Relaxed structures: Ti3C2Si

In Ti3C2Si, every Ti atom was replaced by Ge or Ta. Each began in the structure of Ti3C2Si, and the atoms and the lattice relaxed within its symmetry.

Ge3C2Si (P63/mmc), unstable to distortion according to a learned potential, relaxed in PBEsol:
{"group": "P6_3/mmc", "cell": {"a": 3.14, "c": 17.839}, "sites": [["C", "4f", "1/3", "2/3", 0.0795], ["Ge", "2a", 0, 0, 0], ["Ge", "4f", "1/3", "2/3", 0.637], ["Si", "2b", 0, 0, 0.25]]}

Ge3C2Si (P63/mmc), unstable to distortion according to a learned potential, relaxed in r2SCAN:
{"group": "P6_3/mmc", "cell": {"a": 3.158, "c": 17.925}, "sites": [["C", "4f", "1/3", "2/3", 0.081], ["Ge", "2a", 0, 0, 0], ["Ge", "4f", "1/3", "2/3", 0.637], ["Si", "2b", 0, 0, 0.25]]}

Ta3C2Si (P63/mmc), relaxed in PBEsol:
{"group": "P6_3/mmc", "cell": {"a": 3.127, "c": 17.889}, "sites": [["C", "4f", "1/3", "2/3", 0.0724], ["Si", "2b", 0, 0, 0.25], ["Ta", "2a", 0, 0, 0], ["Ta", "4f", "1/3", "2/3", 0.6405]]}
